Relaxed structures: Au4In7Bi

The amount of Sn in Au4In7Bi was varied, by putting it in place of one In atom (site 5 of 5) in cells of 24 and 12 atoms. In each cell the atoms and the lattice relaxed.

Sn substituting for In (site 5 of 5) in Au4In7Bi (Amm2), 7.14% Sn, relaxed in PBE (GPAW):
24
Lattice="0 0 -9.513 8.2538 -0.0074 4.7565 2.6864 -7.8043 -4.7565" pbc="T T T"
In 5.419 -6.863 -11.876
In 2.707 -4.898 -11.892
Au 1.406 -3.891 -9.513
Au 10.937 -7.81 -7.136
In 5.419 -6.863 -7.15
In 2.707 -4.898 -7.133
Au 5.391 -3.849 -7.124
In 9.606 -6.859 -4.756
Bi 6.849 -4.891 -4.756
Au 1.409 -3.883 -4.756
In 4.063 -2.901 -4.756
In 1.366 -0.975 -4.756
Au 4.13 -0.072 -4.756
Au 10.937 -7.81 -2.377
Au 5.391 -3.849 -2.389
In 8.251 -2.898 -2.363
In 5.511 -0.97 -2.38
In 9.583 -6.843 0
Bi 6.845 -4.888 0
In 4.086 -2.917 0
Sn 1.372 -0.98 0
Au 4.136 -0.067 0
In 8.251 -2.898 2.363
In 5.511 -0.97 2.379

Sn substituting for In (site 5 of 5) in Au4In7Bi (Amm2), 14.3% Sn, relaxed in PBE (GPAW):
12
Lattice="0 0 4.7419 2.7383 -7.8189 0 8.2843 -0.0518 0" pbc="T T T"
In 9.654 -6.894 0
Bi 6.899 -4.926 0
Au 1.447 -3.887 0
In 4.131 -2.95 0
Sn 1.367 -0.976 0
Au 4.146 -0.107 0
Au 11.007 -7.86 2.371
In 5.482 -6.892 2.371
In 2.739 -4.904 2.371
Au 5.436 -3.881 2.371
In 8.299 -2.948 2.371
In 5.528 -0.999 2.371
